Relaxed structures: HfZrTi2N4

In HfZrTi2N4, every Hf atom was replaced by V or Nb. Each began in the structure of HfZrTi2N4, and the atoms and the lattice relaxed within its symmetry.

VZrTi2N4 (P4/mmm), unstable to distortion according to a learned potential, relaxed in PBEsol:
{"group": "P4/mmm", "cell": {"a": 3.039, "c": 8.536}, "sites": [["N", "1c", 0.5, 0.5, 0], ["N", "1d", 0.5, 0.5, 0.5], ["N", "2g", 0, 0, 0.2401], ["Ti", "2h", 0.5, 0.5, 0.2327], ["V", "1a", 0, 0, 0], ["Zr", "1b", 0, 0, 0.5]]}

NbZrTi2N4 (P4/mmm), held on the lattice of HfZrTi2N4, relaxed in r2SCAN:
{"group": "P4/mmm", "cell": {"a": 3.13, "c": 8.82}, "sites": [["N", "1c", 0.5, 0.5, 0], ["N", "1d", 0.5, 0.5, 0.5], ["N", "2g", 0, 0, 0.2473], ["Nb", "1a", 0, 0, 0], ["Ti", "2h", 0.5, 0.5, 0.24], ["Zr", "1b", 0, 0, 0.5]]}

NbZrTi2N4 (P4/mmm), held on the lattice of HfZrTi2N4, relaxed in PBEsol:
{"group": "P4/mmm", "cell": {"a": 3.109, "c": 8.76}, "sites": [["N", "1c", 0.5, 0.5, 0], ["N", "1d", 0.5, 0.5, 0.5], ["N", "2g", 0, 0, 0.247], ["Nb", "1a", 0, 0, 0], ["Ti", "2h", 0.5, 0.5, 0.2417], ["Zr", "1b", 0, 0, 0.5]]}
